Relaxed structures from a DFT study of Ga on B's site in BAs (F-43m)

They can include metastable forms and reference structures, such as a clean host or a free molecule. Learned potentials proposed many of the starting structures, and made any amorphous part.

A periodic cell (As27B26Ga), relaxed in r2SCAN:
54
Lattice="-7.1767 0 7.1767 0 7.1767 7.1767 -7.1767 7.1767 0" pbc="T T T"
B -4.761 4.761 0.001
B -4.785 2.393 2.396
B -7.176 4.762 2.42
B -2.391 4.786 2.396
B -9.591 7.176 2.421
B -4.761 7.179 2.421
B -7.175 9.593 2.42
As -3.588 3.589 3.587
As -5.981 5.983 3.588
As -8.371 8.372 3.588
B -7.184 2.421 4.763
B -9.567 4.787 4.79
B -4.784 4.786 4.789
B -7.176 7.178 4.79
B -9.568 9.57 4.789
B -4.786 9.568 4.79
As -5.982 3.59 5.981
As -8.372 5.982 5.98
As -3.588 5.983 5.981
As -10.765 8.372 5.981
As -5.981 8.373 5.979
As -8.371 10.765 5.981
B -9.591 2.417 7.178
B -7.176 4.787 7.18
B -9.567 7.178 7.18
B -4.785 7.178 7.18
B -11.934 9.598 7.187
B -7.176 9.568 7.18
B -9.594 11.934 7.187
As -8.37 3.59 8.369
As -10.765 5.984 8.369
As -5.98 5.982 8.37
As -8.372 8.373 8.37
As -3.588 8.371 8.37
As -10.764 10.766 8.363
As -5.982 10.766 8.369
As -13.05 8.483 8.483
As -8.479 13.049 8.484
B -4.785 4.787 9.571
B -7.176 7.178 9.571
B -9.567 9.568 9.571
As -8.37 5.984 10.764
As -10.765 8.368 10.762
As -5.982 8.372 10.764
As -13.163 10.766 10.762
As -8.366 10.766 10.762
As -10.764 13.165 10.762
B -9.596 7.186 11.938
B -14.345 11.935 11.94
B -11.933 14.346 11.938
As -8.492 8.496 13.038
As -13.037 13.037 13.038
As -10.764 10.766 13.16
Ga -7.176 7.178 14.338

A periodic cell (As64B63Ga), relaxed in r2SCAN:
128
Lattice="-9.5689 0 9.5689 0 9.5689 9.5689 -9.5689 9.5689 0" pbc="T T T"
B -4.785 4.785 0.004
B -2.393 4.786 2.393
B -4.784 7.178 2.392
As -3.588 3.587 3.587
As -5.982 5.981 3.587
As -8.374 8.373 3.592
As -10.764 10.765 3.594
B -4.784 0.003 4.784
B -7.177 2.392 4.783
B -2.393 2.393 4.787
B -9.565 4.786 4.784
B -4.785 4.785 4.784
B -0.004 4.784 4.784
B -11.963 7.174 4.789
B -7.176 7.177 4.786
B -2.392 7.177 4.784
B -9.569 9.569 4.788
B -4.785 9.566 4.784
As -5.981 3.588 5.98
As -8.373 5.983 5.983
As -3.588 5.981 5.981
As -10.766 8.371 5.981
As -5.983 8.373 5.983
As -13.155 10.763 5.983
As -8.371 10.766 5.98
As -10.764 13.154 5.984
B -4.782 2.393 7.176
B -11.962 4.786 7.175
B -7.176 4.787 7.176
B -2.393 4.783 7.176
B -14.352 7.176 7.175
B -9.57 7.178 7.179
B -4.786 7.177 7.176
B -11.959 9.568 7.179
B -7.178 9.571 7.179
B -9.567 11.96 7.179
B -7.175 14.352 7.175
As -8.374 3.595 8.373
As -10.767 5.98 8.372
As -5.983 5.983 8.374
As -13.158 8.371 8.371
As -8.373 8.373 8.373
As -3.593 8.374 8.374
As -15.543 10.764 8.373
As -10.765 10.765 8.373
As -5.979 10.767 8.371
As -13.155 13.155 8.374
As -8.371 13.158 8.371
As -10.764 15.544 8.373
B -9.569 4.79 9.57
B -4.784 4.785 9.566
B -11.96 7.179 9.568
B -7.178 7.179 9.571
B -14.349 9.569 9.569
B -9.569 9.569 9.57
B -4.789 9.569 9.57
B -16.707 12 9.572
B -11.96 11.959 9.57
B -7.178 11.96 9.567
B -9.569 14.35 9.57
B -12 16.706 9.572
Ga -9.569 19.134 9.569
As -10.764 3.593 10.764
As -13.155 5.983 10.765
As -8.371 5.981 10.767
As -15.547 8.374 10.763
As -10.766 8.372 10.766
As -5.981 8.371 10.767
As -13.158 10.766 10.767
As -8.372 10.766 10.765
As -3.592 10.764 10.764
As -15.528 13.177 10.761
As -10.766 13.157 10.766
As -5.983 13.155 10.765
As -13.178 15.528 10.763
As -8.373 15.547 10.764
As -17.814 10.893 10.89
As -10.897 17.811 10.895
B -7.175 4.786 11.962
B -9.568 7.178 11.96
B -4.787 7.174 11.963
B -16.709 9.575 11.999
B -11.96 9.57 11.96
B -7.179 9.568 11.96
B -19.133 11.999 11.999
B -14.351 11.963 11.963
B -9.57 11.96 11.96
B -4.787 11.961 11.961
B -11.963 14.35 11.963
B -7.178 14.352 11.961
B -9.575 16.707 12
B -12 19.133 12.001
As -10.765 5.983 13.156
As -13.155 8.373 13.155
As -8.371 8.371 13.157
As -15.529 10.763 13.178
As -10.767 10.766 13.158
As -5.983 10.764 13.155
As -17.945 13.177 13.177
As -13.155 13.155 13.158
As -8.373 13.155 13.155
As -15.551 15.55 13.158
As -10.764 15.528 13.178
As -13.177 17.943 13.178
B -9.569 9.569 14.349
B -7.175 7.175 14.352
B -16.744 11.964 14.356
B -11.962 11.962 14.353
B -14.353 14.353 14.352
As -10.763 8.374 15.546
As -13.178 10.761 15.529
As -8.374 10.764 15.545
As -10.761 13.178 15.528
As -17.945 15.528 15.528
As -15.528 17.946 15.528
As -15.549 13.158 15.55
As -13.158 15.548 15.551
B -11.998 9.574 16.709
B -14.354 11.963 16.744
B -9.574 11.999 16.708
B -19.133 16.707 16.708
B -16.707 19.133 16.708
As -10.888 10.889 17.818
As -17.815 17.816 17.814
As -13.178 13.178 17.946
As -15.528 15.528 17.944
B -11.998 11.999 19.132
B -16.708 16.708 19.131

A periodic cell (As27B26Ga), relaxed in HSE06:
54
Lattice="-7.1767 0 7.1767 0 7.1767 7.1767 -7.1767 7.1767 0" pbc="T T T"
B -2.417 2.42 0.003
B -4.758 4.759 0.004
B -4.784 2.392 2.397
B -7.175 4.761 2.422
B -2.391 4.787 2.397
B -9.592 7.178 2.423
B -4.76 7.178 2.423
B -7.177 9.594 2.422
As -3.588 3.59 3.587
As -5.982 5.984 3.589
As -8.37 8.372 3.589
B -7.182 2.422 4.762
B -9.567 4.787 4.789
B -4.784 4.787 4.791
B -7.176 7.178 4.792
B -9.568 9.569 4.791
B -4.785 9.569 4.789
B -7.17 11.933 4.762
As -5.982 3.591 5.981
As -8.373 5.982 5.979
As -3.587 5.984 5.981
As -10.765 8.371 5.981
As -5.979 8.374 5.979
As -8.37 10.765 5.981
B -7.176 4.789 7.181
B -9.567 7.178 7.181
B -4.785 7.178 7.181
B -11.934 9.598 7.187
B -7.176 9.567 7.181
B -9.594 11.934 7.187
As -8.37 3.591 8.369
As -10.764 5.984 8.369
As -5.979 5.982 8.37
As -8.373 8.373 8.37
As -3.588 8.371 8.369
As -10.764 10.766 8.36
As -5.982 10.764 8.369
As -13.044 8.49 8.491
As -8.485 13.042 8.491
B -7.176 7.178 9.57
B -9.568 9.57 9.572
B -11.961 11.963 9.572
As -8.37 5.985 10.763
As -10.765 8.367 10.761
As -5.982 8.371 10.763
As -13.163 10.766 10.761
As -8.365 10.767 10.76
As -10.764 13.166 10.761
B -9.597 7.185 11.937
B -11.932 14.347 11.937
As -8.503 8.507 13.028
As -13.026 13.025 13.029
As -10.764 10.766 13.159
Ga -7.176 7.178 14.336

A periodic cell (As27B26Ga), relaxed in DD-RSH-CAM:
54
Lattice="-7.1767 0 7.1767 0 7.1767 7.1767 -7.1767 7.1767 0" pbc="T T T"
B -2.416 2.42 0.003
B -4.759 4.759 0.003
B -4.785 2.392 2.397
B -7.175 4.762 2.422
B -2.391 4.787 2.397
B -9.591 7.178 2.423
B -4.761 7.178 2.423
B -7.177 9.594 2.422
As -3.588 3.59 3.587
As -5.982 5.984 3.588
As -8.37 8.372 3.588
B -7.183 2.422 4.763
B -9.567 4.787 4.789
B -4.784 4.787 4.791
B -7.176 7.178 4.792
B -9.568 9.569 4.791
B -4.785 9.569 4.789
As -5.982 3.59 5.981
As -8.372 5.982 5.979
As -3.586 5.984 5.981
As -10.766 8.371 5.981
As -5.98 8.373 5.979
As -8.37 10.765 5.981
B -7.176 4.788 7.182
B -9.567 7.178 7.181
B -4.785 7.178 7.181
B -11.935 9.598 7.188
B -7.176 9.567 7.182
B -9.594 11.934 7.187
As -8.37 3.591 8.368
As -10.765 5.984 8.369
As -5.98 5.982 8.37
As -8.372 8.373 8.37
As -3.587 8.371 8.369
As -10.764 10.766 8.358
As -5.982 10.765 8.368
As -13.046 8.488 8.489
As -8.483 13.044 8.489
B -7.176 7.178 9.571
B -9.568 9.569 9.572
B -11.961 11.963 9.572
As -8.369 5.985 10.764
As -10.765 8.365 10.76
As -5.983 8.371 10.764
As -13.165 10.766 10.76
As -8.364 10.767 10.76
As -10.763 13.167 10.76
B -9.596 7.186 11.938
B -14.346 11.934 11.939
B -11.933 14.346 11.938
As -8.501 8.505 13.03
As -13.028 13.027 13.03
As -10.764 10.766 13.16
Ga -7.176 7.178 14.334
